Relaxed structures: CdZnSSe

One point defect at a time was put into strained CdZnSSe: S-on-Se antisite; Cd interstitial. The perfect cell has 36 atoms. Its lattice was held, and the atoms relaxed.

CdZnSSe (P3m1), under +1% of biaxial strain in the (0001) plane (on the ordered crystal's own axes), relaxed in PBE (Quantum ESPRESSO):
{"group": "P3m1", "cell": {"a": 4.161, "c": 6.707}, "sites": [["Cd", "1c", "2/3", "1/3", 0.5086], ["S", "1b", "1/3", "2/3", 0.6405], ["Se", "1c", "2/3", "1/3", 0.109], ["Zn", "1b", "1/3", "2/3", 0.9919]]}

A neutral S-on-Se antisite in CdZnSSe (P3m1), under +1% of biaxial strain in the (0001) plane (on the ordered crystal's own axes), 36-atom cell, relaxed in PBE (Quantum ESPRESSO):
{"group": "R3m", "cell": {"a": 12.483, "c": 20.12}, "sites": [["Cd", "3a", 0, 0, 0.0587], ["Cd", "3a", 0, 0, 0.3912], ["Cd", "3a", 0, 0, 0.7208], ["Cd", "18c", 0.0006, 0.3337, 0.0587], ["S", "3a", 0, 0, 0.5913], ["S", "9b", 0.2206, 0.1103, 0.7682], ["S", "9b", 0.221, 0.1105, 0.4367], ["S", "9b", 0.2221, 0.4443, 0.7692], ["Se", "3a", 0, 0, 0.2584], ["Se", "3a", 0, 0, 0.9253], ["Se", "18c", 0.0002, 0.332, 0.5919], ["Zn", "9b", 0.2145, 0.1073, 0.5542], ["Zn", "9b", 0.2217, 0.1108, 0.8857], ["Zn", "9b", 0.222, 0.4441, 0.8863]]}

A neutral Cd interstitial in CdZnSSe (P3m1), under +1% of biaxial strain in the (0001) plane (on the ordered crystal's own axes), 36-atom cell, relaxed in PBE (Quantum ESPRESSO):
{"group": "R3m", "cell": {"a": 12.483, "c": 20.12}, "sites": [["Cd", "3a", 0, 0, 0.4335], ["Cd", "9b", 0.2201, 0.4402, 0.1749], ["Cd", "9b", 0.2218, 0.4436, 0.8363], ["Cd", "9b", 0.2221, 0.4441, 0.5014], ["S", "9b", 0.1048, 0.5524, 0.2174], ["S", "9b", 0.1097, 0.2194, 0.2141], ["S", "9b", 0.1102, 0.2205, 0.877], ["Se", "9b", 0.2156, 0.4312, 0.0332], ["Se", "9b", 0.2193, 0.1097, 0.0372], ["Se", "9b", 0.2221, 0.111, 0.7026], ["Zn", "9b", 0.1067, 0.2134, 0.9932], ["Zn", "9b", 0.1071, 0.5536, 0.333], ["Zn", "9b", 0.109, 0.5545, 0.9973]]}
